Relaxed structures: YOCl

Superlattices of YOCl and BiOCl were built with (100) interfaces. Each has n planes of Y and then n of Bi, and n was varied. Each stands free: its atoms and lattice relaxed, so the two kinds of layer share one in-plane lattice. The two pure crystals are given unstrained, in the same structure.

YOCl (P4/nmm), relaxed in TPSS (VASP):
{"group": "P4/nmm", "origin": 2, "cell": {"a": 3.9, "c": 6.668}, "sites": [["Cl", "2c", 0.25, 0.25, 0.3713], ["O", "2a", 0.25, 0.75, 0], ["Y", "2c", 0.25, 0.25, 0.8325]]}

YBiO2Cl2 (P4mm), 1 + 1 superlattice, relaxed in TPSS (VASP):
{"group": "P4mm", "cell": {"a": 3.903, "c": 7.003}, "sites": [["Bi", "1b", 0.5, 0.5, 0.8351], ["Cl", "1a", 0, 0, 0.62], ["Cl", "1b", 0.5, 0.5, 0.349], ["O", "2c", 0, 0.5, 0.0089], ["Y", "1a", 0, 0, 0.1782]]}

YBiO2Cl2 (P21/m), 4 + 4 superlattice, relaxed in LDA (VASP):
{"group": "P2_1/m", "cell": {"a": 6.976, "b": 3.798, "c": 15.326, "beta": 90.24}, "sites": [["Bi", "2e", 0.1702, 0.25, 0.8085], ["Bi", "2e", 0.1799, 0.25, 0.0634], ["Cl", "2e", 0.356, 0.75, 0.4409], ["Cl", "2e", 0.3588, 0.75, 0.2017], ["Cl", "2e", 0.3605, 0.75, 0.9357], ["Cl", "2e", 0.3643, 0.75, 0.6731], ["O", "2e", 0.0006, 0.75, 0.0628], ["O", "2e", 0.0042, 0.75, 0.3137], ["O", "2e", 0.0045, 0.25, 0.4375], ["O", "2e", 0.0061, 0.25, 0.189], ["Y", "2e", 0.161, 0.25, 0.5623], ["Y", "2e", 0.174, 0.25, 0.3171]]}

BiOCl (P4/nmm), relaxed in LDA (VASP):
{"group": "P4/nmm", "origin": 2, "cell": {"a": 3.856, "c": 7.16}, "sites": [["Bi", "2c", 0.25, 0.25, 0.8246], ["Cl", "2c", 0.25, 0.25, 0.3557], ["O", "2a", 0.25, 0.75, 0]]}

BiOCl (P4/nmm), relaxed in TPSS (VASP):
{"group": "P4/nmm", "origin": 2, "cell": {"a": 3.908, "c": 7.663}, "sites": [["Bi", "2c", 0.25, 0.25, 0.8343], ["Cl", "2c", 0.25, 0.25, 0.3405], ["O", "2a", 0.25, 0.75, 0]]}
